Y4SbO4Cl (P2/m)

This crystal was derived from Y4AsO4Cl (P2/m; itself made from Tm2O2S by substitution) by replacing As by Sb.

Method
We optimised the atoms and lattice with plane-wave PBE in VASP, keeping the symmetry. We then ran rSCAN (VASP) on the result. For comparison we relaxed it with the machine-learned potential MACE-MPA-0.

Computing times, on virtual CPUs of a shared server
Method | k-points | One run
PBE (VASP) | 5×8×5 | 3 min on 2 CPUs
rSCAN (VASP) | 5×8×5 | 3.1 min on 8 CPUs
MACE-MPA-0 | n/a | under 1 s on 1 CPU
One run is the wall time to compute the 10-atom cell from scratch, at fixed geometry with those k-points, plus any analysis of its bands, orbitals and charges, which differs between methods.

Structure
The crystal is monoclinic (P2/m). Its primitive cell in POSCAR format:
Y4SbO4Cl
1.0
0 6.6968 0.0185
3.8877 0 0
0 -0.123 -7.0949
O Cl Sb Y
4 1 1 4
Direct
0.8454 0.5 0.6343
0.6736 0 0.3878
0.3264 0 0.6122
0.1546 0.5 0.3657
0 0 0
0.5 0.5 0
0.8243 0.5 0.312
0.6645 0 0.7106
0.3355 0 0.2894
0.1757 0.5 0.688

Properties
Property | Method and value
Band gap (eV) | PBE gives 0.04, rSCAN gives 0.22
Formation energy (eV/atom) | PBE gives −2.887, MACE-MPA-0 gives −2.974
Volume per atom (Å³) | PBE gives 18.47, MACE-MPA-0 gives 18.68
Bulk modulus (GPa) | MACE-MPA-0 gives 73

Stability
At 0 K, MACE-MPA-0 finds it unstable, with imaginary vibration at the zone centre (down to 62i cm⁻¹).